Relaxed structures: Al4TeSeS2

One point defect at a time was put into Al4TeSeS2: S vacancy (site 2 of 2); Se-on-Al antisite (site 1 of 4); S-on-Te antisite. The perfect cell has 72 atoms. Its lattice was held, and the atoms relaxed.

A neutral S vacancy (site 2 of 2) in Al4TeSeS2 (P3m1), 72-atom cell, relaxed in r2SCAN+D3(BJ):
{"group": "R3m", "cell": {"a": 11.214, "c": 49.039}, "sites": [["Al", "3a", 0, 0, 0.1996], ["Al", "3a", 0, 0, 0.252], ["Al", "3a", 0, 0, 0.5331], ["Al", "3a", 0, 0, 0.5854], ["Al", "3a", 0, 0, 0.8664], ["Al", "3a", 0, 0, 0.9188], ["Al", "9b", 0.2044, 0.1022, 0.7481], ["Al", "9b", 0.2168, 0.1084, 0.6953], ["Al", "9b", 0.2206, 0.1103, 0.0293], ["Al", "9b", 0.2217, 0.1109, 0.3627], ["Al", "9b", 0.2221, 0.111, 0.4151], ["Al", "9b", 0.2221, 0.4443, 0.7484], ["Al", "18c", 0.0003, 0.3333, 0.8663], ["Al", "18c", 0.0004, 0.3334, 0.9187], ["S", "3a", 0, 0, 0.1014], ["S", "3a", 0, 0, 0.4346], ["S", "9b", 0.1108, 0.5554, 0.2714], ["S", "9b", 0.111, 0.5555, 0.605], ["S", "9b", 0.1111, 0.2222, 0.2715], ["S", "18c", 0.0047, 0.3373, 0.4338], ["Se", "3a", 0, 0, 0.0054], ["Se", "3a", 0, 0, 0.3393], ["Se", "3a", 0, 0, 0.6704], ["Se", "18c", 0.0004, 0.3337, 0.3396], ["Te", "9b", 0.1109, 0.2217, 0.8371], ["Te", "9b", 0.1111, 0.2221, 0.5041], ["Te", "9b", 0.1111, 0.5555, 0.8373]]}

A neutral S vacancy (site 2 of 2) in Al4TeSeS2 (P3m1), 72-atom cell, relaxed in rVV10:
{"group": "R3m", "cell": {"a": 11.397, "c": 48.764}, "sites": [["Al", "3a", 0, 0, 0.1994], ["Al", "3a", 0, 0, 0.2524], ["Al", "3a", 0, 0, 0.5329], ["Al", "3a", 0, 0, 0.5857], ["Al", "3a", 0, 0, 0.8662], ["Al", "3a", 0, 0, 0.9192], ["Al", "9b", 0.2066, 0.1033, 0.7485], ["Al", "9b", 0.218, 0.109, 0.695], ["Al", "9b", 0.2209, 0.1104, 0.0291], ["Al", "9b", 0.222, 0.4441, 0.7487], ["Al", "9b", 0.2221, 0.4441, 0.082], ["Al", "9b", 0.2221, 0.1111, 0.3624], ["Al", "18c", 0, 0.3336, 0.5857], ["Al", "18c", 0, 0.3335, 0.5327], ["S", "3a", 0, 0, 0.1018], ["S", "3a", 0, 0, 0.4349], ["S", "9b", 0.1108, 0.5554, 0.2721], ["S", "9b", 0.111, 0.5555, 0.6056], ["S", "9b", 0.1111, 0.5555, 0.9388], ["S", "18c", 0.0037, 0.3365, 0.4345], ["Se", "3a", 0, 0, 0.0048], ["Se", "3a", 0, 0, 0.3386], ["Se", "3a", 0, 0, 0.67], ["Se", "18c", 0.0002, 0.3331, 0.672], ["Te", "9b", 0.1108, 0.2216, 0.8365], ["Te", "9b", 0.111, 0.222, 0.5034], ["Te", "9b", 0.1111, 0.5556, 0.8366]]}

A neutral S-on-Te antisite in Al4TeSeS2 (P3m1), 72-atom cell, relaxed in r2SCAN+D3(BJ):
{"group": "R3m", "cell": {"a": 11.214, "c": 49.039}, "sites": [["Al", "9b", 0.1106, 0.5553, 0.1924], ["Al", "9b", 0.1109, 0.5554, 0.1399], ["Al", "9b", 0.111, 0.2219, 0.859], ["Al", "9b", 0.111, 0.222, 0.8065], ["Al", "9b", 0.1111, 0.2221, 0.1922], ["Al", "9b", 0.1111, 0.2222, 0.1398], ["Al", "9b", 0.2102, 0.1051, 0.9777], ["Al", "9b", 0.2196, 0.1098, 0.3109], ["Al", "9b", 0.2201, 0.11, 0.03], ["Al", "9b", 0.221, 0.1105, 0.6437], ["Al", "9b", 0.2211, 0.1106, 0.3633], ["Al", "9b", 0.2217, 0.1109, 0.6961], ["S", "3a", 0, 0, 0.0505], ["S", "3a", 0, 0, 0.3832], ["S", "3a", 0, 0, 0.7158], ["S", "3a", 0, 0, 0.9569], ["S", "9b", 0.2218, 0.1109, 0.8787], ["S", "9b", 0.2221, 0.4442, 0.2118], ["S", "9b", 0.2222, 0.4444, 0.8784], ["S", "18c", 0.0004, 0.3335, 0.3824], ["Se", "9b", 0.2221, 0.4442, 0.7832], ["Se", "9b", 0.2221, 0.1111, 0.45], ["Se", "9b", 0.2222, 0.1111, 0.7832], ["Te", "3a", 0, 0, 0.2811], ["Te", "3a", 0, 0, 0.6143], ["Te", "18c", 0.0003, 0.3292, 0.9488]]}

A neutral S-on-Te antisite in Al4TeSeS2 (P3m1), 72-atom cell, relaxed in rVV10:
{"group": "R3m", "cell": {"a": 11.397, "c": 48.764}, "sites": [["Al", "9b", 0.1106, 0.5553, 0.1927], ["Al", "9b", 0.1108, 0.5554, 0.1397], ["Al", "9b", 0.1109, 0.2218, 0.8594], ["Al", "9b", 0.111, 0.222, 0.8063], ["Al", "9b", 0.1111, 0.2221, 0.1926], ["Al", "9b", 0.1111, 0.2222, 0.1396], ["Al", "9b", 0.2106, 0.1053, 0.9774], ["Al", "9b", 0.2202, 0.1101, 0.3107], ["Al", "9b", 0.2205, 0.1102, 0.0303], ["Al", "9b", 0.2215, 0.1108, 0.3636], ["Al", "9b", 0.2216, 0.1108, 0.6434], ["Al", "9b", 0.2221, 0.111, 0.6964], ["S", "3a", 0, 0, 0.0509], ["S", "3a", 0, 0, 0.3836], ["S", "3a", 0, 0, 0.7163], ["S", "3a", 0, 0, 0.9567], ["S", "9b", 0.2217, 0.1108, 0.8794], ["S", "9b", 0.2221, 0.4442, 0.2125], ["S", "9b", 0.2222, 0.1111, 0.2124], ["S", "18c", 0.0004, 0.3336, 0.3831], ["Se", "9b", 0.2221, 0.111, 0.4492], ["Se", "9b", 0.2221, 0.4441, 0.7825], ["Se", "9b", 0.2222, 0.1111, 0.7825], ["Te", "3a", 0, 0, 0.2806], ["Te", "3a", 0, 0, 0.6137], ["Te", "18c", 0.0004, 0.3292, 0.948]]}
